Tetragonal Ba10InGa from first principles

This crystal was built from Ba5Ga (P4/mmm) by replacing 50% of the Ga by In in an ordered pattern.

r2SCAN: meta-GGA DFT, gave the structure
HSE06: hybrid DFT, relaxed for itself
PBEsol: plane-wave DFT, relaxed for itself

Computing times, on virtual CPUs of a shared Intel Xeon server
Method | k-points | One run
r2SCAN | 5×5×5 | 2.2 min on 2 CPUs
PBEsol | 5×5×5 | 2 min on 1 CPU
r2SCAN+SOC | 5×5×5 | 2.3 min on 4 CPUs
HSE06 | 5×5×5 | 1.7 min on 16 CPUs
HSE12s | 5×5×5 | 83 s on 16 CPUs
One run is the wall time to compute the 12-atom cell from scratch, at fixed geometry with those k-points, plus any analysis of its bands, orbitals and charges, which differs between methods.

HSE06 tends to make a metal's bands too wide and its moments too large, so a GGA is often nearer to measurement. The density of states is a broadened average over interpolated bands, and can be 20% or more from the value at the Fermi level itself.

The crystal is tetragonal (I4/mmm). Its primitive cell in extended XYZ format, in Å:
12
Lattice="-4.2936 4.2936 0 -4.2936 -4.2936 0 4.2936 0 18.2729" pbc="T T T"
In -2.147 -2.147 9.136
Ga -2.147 2.147 9.136
Ba 0 0 0
Ba -4.294 0 0
Ba 0 0 7.232
Ba -4.294 0 7.232
Ba 0 0 11.041
Ba -4.294 0 11.041
Ba -2.147 -2.147 3.56
Ba -2.147 2.147 3.532
Ba -2.147 -2.147 14.713
Ba -2.147 2.147 14.741

At 0 K, r2SCAN finds no imaginary vibration at the zone centre. Its r2SCAN energy of mixing from Ba5Ga and Ba5In in the P4/mmm structure is +4 meV/atom.

Property | Method and value
Formation energy (eV/atom) | r2SCAN gives −0.140, HSE06 gives −0.122, PBEsol gives −0.123
Volume per atom (Å³) | r2SCAN gives 56.14, HSE06 gives 57.09, PBEsol gives 49.92
Bulk modulus (GPa) | PBEsol gives 11
Density of states within 0.4 eV of E_F (states/eV per atom) | r2SCAN gives 1.36, HSE06 gives 1.20, PBEsol gives 1.39
Shear modulus (GPa) | PBEsol gives 7
Debye temperature from elasticity (K) | PBEsol gives 117

It has no band gap in r2SCAN. It has none in HSE06 or HSE12s either.